Relaxed structures: MnFe2Al

In MnFe2Al, every Al atom was replaced by Ga or Sn. Each began in the structure of MnFe2Al, and the atoms and the lattice relaxed within its symmetry.

MnFe2Ga (I4/mmm), spin-polarized, relaxed in PBEsol (GPAW):
{"group": "I4/mmm", "cell": {"a": 3.987, "c": 5.635}, "sites": [["Fe", "4d", 0, 0.5, 0.25], ["Ga", "2a", 0, 0, 0], ["Mn", "2b", 0, 0, 0.5]]}
